Relaxed structures: Mg6RhAg2

One point defect at a time was put into Mg6RhAg2: Ag-on-Mg antisite (next to 4 Ag, 7 Mg and 3 Rh); Rh-on-Ag antisite; O interstitial. The perfect cell has 36 atoms. Its lattice was held, and the atoms relaxed.

Mg6RhAg2 (P-3m1), relaxed in PBEsol:
{"group": "P-3m1", "cell": {"a": 4.647, "c": 8.727}, "sites": [["Ag", "2d", "1/3", "2/3", 0.2283], ["Mg", "2c", 0, 0, 0.2995], ["Mg", "2d", "1/3", "2/3", 0.5565], ["Mg", "2d", "1/3", "2/3", 0.912], ["Rh", "1a", 0, 0, 0]]}

A neutral Ag-on-Mg antisite (next to 4 Ag, 7 Mg and 3 Rh) in Mg6RhAg2 (P-3m1), 36-atom cell, relaxed in r2SCAN:
{"group": "P3m1", "cell": {"a": 9.335, "c": 8.748}, "sites": [["Ag", "1a", 0, 0, 0.1087], ["Ag", "1a", 0, 0, 0.7749], ["Ag", "1c", "2/3", "1/3", 0.2289], ["Ag", "3d", 0.1689, 0.3378, 0.234], ["Ag", "3d", 0.5001, 0.0003, 0.769], ["Mg", "1a", 0, 0, 0.4384], ["Mg", "1b", "1/3", "2/3", 0.301], ["Mg", "1b", "1/3", "2/3", 0.7042], ["Mg", "1c", "2/3", "1/3", 0.5551], ["Mg", "1c", "2/3", "1/3", 0.9106], ["Mg", "3d", 0.1634, 0.3268, 0.9171], ["Mg", "3d", 0.1674, 0.3348, 0.5599], ["Mg", "3d", 0.331, 0.1655, 0.2935], ["Mg", "3d", 0.3334, 0.1667, 0.6975], ["Mg", "3d", 0.5003, 0.0007, 0.4405], ["Mg", "3d", 0.5004, 0.0008, 0.0858], ["Rh", "1b", "1/3", "2/3", 0.0014], ["Rh", "3d", 0.3376, 0.1688, 0.995]]}

A neutral Ag-on-Mg antisite (next to 4 Ag, 7 Mg and 3 Rh) in Mg6RhAg2 (P-3m1), 36-atom cell, relaxed in PBEsol:
{"group": "P3m1", "cell": {"a": 9.293, "c": 8.727}, "sites": [["Ag", "1a", 0, 0, 0.7724], ["Ag", "1b", "1/3", "2/3", 0.224], ["Ag", "1b", "1/3", "2/3", 0.8917], ["Ag", "3d", 0.3331, 0.1666, 0.2302], ["Ag", "3d", 0.502, 0.0039, 0.7659], ["Mg", "1a", 0, 0, 0.0899], ["Mg", "1a", 0, 0, 0.4459], ["Mg", "1b", "1/3", "2/3", 0.5624], ["Mg", "1c", "2/3", "1/3", 0.2956], ["Mg", "1c", "2/3", "1/3", 0.6996], ["Mg", "3d", 0.0072, 0.5036, 0.082], ["Mg", "3d", 0.1665, 0.3331, 0.3026], ["Mg", "3d", 0.1679, 0.3359, 0.7073], ["Mg", "3d", 0.3326, 0.1663, 0.9142], ["Mg", "3d", 0.333, 0.1665, 0.5595], ["Mg", "3d", 0.5007, 0.0014, 0.4396], ["Rh", "1c", "2/3", "1/3", 0.9987], ["Rh", "3d", 0.1648, 0.3296, 0.0053]]}

A neutral Rh-on-Ag antisite in Mg6RhAg2 (P-3m1), 36-atom cell, relaxed in r2SCAN:
{"group": "P3m1", "cell": {"a": 9.335, "c": 8.748}, "sites": [["Ag", "1c", "2/3", "1/3", 0.2237], ["Ag", "3d", 0.1659, 0.3318, 0.2326], ["Ag", "3d", 0.5, 0, 0.771], ["Mg", "1a", 0, 0, 0.0744], ["Mg", "1a", 0, 0, 0.44], ["Mg", "1b", "1/3", "2/3", 0.2946], ["Mg", "1b", "1/3", "2/3", 0.6963], ["Mg", "1c", "2/3", "1/3", 0.5554], ["Mg", "1c", "2/3", "1/3", 0.9102], ["Mg", "3d", 0.0018, 0.5009, 0.0875], ["Mg", "3d", 0.0058, 0.5029, 0.4461], ["Mg", "3d", 0.1606, 0.3213, 0.564], ["Mg", "3d", 0.1622, 0.3243, 0.91], ["Mg", "3d", 0.3266, 0.1633, 0.705], ["Mg", "3d", 0.3368, 0.1684, 0.3004], ["Rh", "1a", 0, 0, 0.7527], ["Rh", "1b", "1/3", "2/3", 0.9969], ["Rh", "3d", 0.3349, 0.1674, 0.0019]]}

A neutral Rh-on-Ag antisite in Mg6RhAg2 (P-3m1), 36-atom cell, relaxed in PBEsol:
{"group": "P3m1", "cell": {"a": 9.293, "c": 8.727}, "sites": [["Ag", "1a", 0, 0, 0.7809], ["Ag", "3d", 0.0033, 0.5016, 0.7668], ["Ag", "3d", 0.335, 0.1675, 0.227], ["Mg", "1a", 0, 0, 0.0922], ["Mg", "1a", 0, 0, 0.4492], ["Mg", "1b", "1/3", "2/3", 0.5659], ["Mg", "1b", "1/3", "2/3", 0.9277], ["Mg", "1c", "2/3", "1/3", 0.3068], ["Mg", "1c", "2/3", "1/3", 0.7091], ["Mg", "3d", 0.0088, 0.5044, 0.0892], ["Mg", "3d", 0.0158, 0.5079, 0.4346], ["Mg", "3d", 0.1638, 0.3276, 0.6986], ["Mg", "3d", 0.1689, 0.3377, 0.2935], ["Mg", "3d", 0.3356, 0.1678, 0.9118], ["Mg", "3d", 0.3425, 0.1712, 0.552], ["Rh", "1b", "1/3", "2/3", 0.2511], ["Rh", "1c", "2/3", "1/3", 0.0062], ["Rh", "3d", 0.1655, 0.331, 0.9969]]}

A neutral O interstitial in Mg6RhAg2 (P-3m1), 36-atom cell, relaxed in r2SCAN:
37
Lattice="0 0 8.7481 9.3348 0 0 -4.6674 8.0841 0" pbc="T T T"
Rh -0.006 0.05 0.065
Mg -2.348 6.737 0.725
Mg 2.336 6.737 0.725
Mg 4.661 2.715 0.804
Mg -0.006 2.709 0.858
Ag 2.379 1.269 1.867
Ag 6.944 1.269 1.867
Ag 4.661 5.449 2.051
Ag -0.006 5.328 2.159
Mg 2.393 3.919 2.573
Mg 6.93 3.919 2.573
Mg -0.006 8.062 2.58
Mg -0.006 0.063 2.694
Mg -2.256 6.552 3.773
Mg 2.243 6.552 3.773
Mg 4.661 2.583 4.023
Mg -0.006 2.913 3.972
O -0.006 0.987 4.492
Mg 2.091 1.207 4.701
Mg 7.232 1.207 4.701
Mg 4.661 5.375 4.89
Mg -0.006 5.47 5.118
Mg 4.661 0.145 6.065
Mg 2.344 3.975 6.068
Mg 6.979 3.975 6.068
Mg -0.006 0.019 6.248
Ag -2.311 6.727 6.653
Ag 2.299 6.727 6.653
Ag 4.661 2.786 6.842
Ag -0.006 2.891 6.946
Mg 2.332 1.367 7.899
Mg 6.991 1.367 7.899
Mg 4.661 5.417 7.992
Mg -0.006 5.463 8.098
Rh 4.661 0.054 8.694
Rh -2.337 4.06 8.715
Rh 2.324 4.06 8.715

A neutral O interstitial in Mg6RhAg2 (P-3m1), 36-atom cell, relaxed in PBEsol:
37
Lattice="0 0 8.7267 9.2934 0 0 -4.6467 8.0483 0" pbc="T T T"
Rh -0.006 0.055 0.068
Mg -2.336 6.7 0.718
Mg 2.324 6.7 0.718
Mg 4.641 2.704 0.811
Mg -0.006 2.697 0.871
Ag 2.369 1.251 1.836
Ag 6.912 1.251 1.836
Ag 4.641 5.416 2.053
Ag -0.006 5.3 2.172
Mg 2.38 3.888 2.558
Mg 6.902 3.888 2.558
Mg -0.006 8.028 2.585
Mg -0.006 0.059 2.673
Mg -2.257 6.512 3.753
Mg 2.245 6.512 3.753
Mg 4.641 2.587 4.029
Mg -0.006 2.923 3.995
O -0.006 0.975 4.469
Mg 2.096 1.193 4.665
Mg 7.186 1.193 4.665
Mg 4.641 5.365 4.898
Mg -0.006 5.48 5.124
Mg 2.327 3.953 6.046
Mg 6.955 3.953 6.046
Mg 4.641 0.168 6.065
Mg -0.006 0.029 6.239
Ag -2.295 6.695 6.635
Ag 2.283 6.695 6.635
Ag 4.641 2.795 6.846
Ag -0.006 2.878 6.949
Mg 2.319 1.359 7.866
Mg 6.962 1.359 7.866
Mg 4.641 5.403 7.982
Mg -0.006 5.439 8.091
Rh 4.641 0.061 8.682
Rh -2.327 4.033 8.684
Rh 2.315 4.033 8.684
